Computed properties of BaPbHfNbO6 (P4/nmm)

This crystal was modelled from Ba2HfNbO6 (Fm-3m) by replacing 50% of the Ba by Pb in an ordered pattern, then rearranging the Pb and Ba atoms into a pattern of space group P4/nmm.

Structure relaxed by r2SCAN in the program VASP. Relaxed separately: the machine-learned potential MACE-MPA-0.

Computing times, on virtual CPUs of a shared Intel Xeon server
Method | k-points | One run
r2SCAN (VASP) | 6×6×4 | not given
r2SCAN (GPAW) | 6×6×4 | 11 min on 8 CPUs
MACE-MPA-0 | n/a | under 1 s on 1 CPU
PBEsol+DMFT (w2dynamics) | 6×6×4 | not given
One run is the wall time to compute the 20-atom cell from scratch, at fixed geometry with those k-points, plus any analysis of its bands, orbitals and charges, which differs between methods. DMFT's k-points and times are for primitive cells, which can have fewer atoms, and one run covers its bands and all the iterations of its loop.

The density of states is a broadened average over interpolated bands, and can be 20% or more from the value at the Fermi level itself. A review of the runs doubts the density of states, as the average over energy may be far from the value at the Fermi level itself, and can even change the other way.

The crystal is tetragonal (P4/nmm). Its primitive cell in POSCAR format:
BaPbHfNbO6
1.0
-4.11 0 4.11
-4.11 0 -4.11
0 -8.2218 0
O Nb Pb Ba Hf
12 2 2 2 2
Direct
0.2472 0.2472 0.5024
0.7472 0.7472 0.9976
0.7528 0.7528 0.5024
0.2528 0.2528 0.9976
0 0 0.745
0.5 0.5 0.2494
0 0 0.2506
0.5 0.5 0.755
0.7528 0.2472 0.5024
0.2528 0.7472 0.9976
0.2472 0.7528 0.5024
0.7472 0.2528 0.9976
0 0 0.5003
0.5 0.5 0.9997
0 0.5 0.75
0.5 0 0.75
0.5 0 0.25
0 0.5 0.25
0 0 0.9956
0.5 0.5 0.5044

At 0 K, MACE-MPA-0 finds it unstable, with imaginary vibration at the zone centre (down to 39i cm⁻¹). In r2SCAN another ordering, of space group I-4m2, lies 3 meV/atom lower.

Property | r2SCAN | MACE-MPA-0
Formation energy (eV/atom) | −2.957 | −2.788
Volume per atom (Å³) | 13.89 | 14.45
Density of states within 0.4 eV of E_F (states/eV per atom) | 0.33 | n/a

It has no band gap in r2SCAN, and the states at the Fermi level are mainly Nb d. Dynamical mean-field theory (PBEsol+DMFT in w2dynamics; U = 3.1 eV and J = 0.48 eV on Nb d; a static U of 8 eV on O p) describes the paramagnet at 600 K. Such results depend on U and J, and some true Mott insulators stay metals. The paramagnet is a Fermi liquid. It has a mass enhancement of 1.4 and no large unscreened d moment.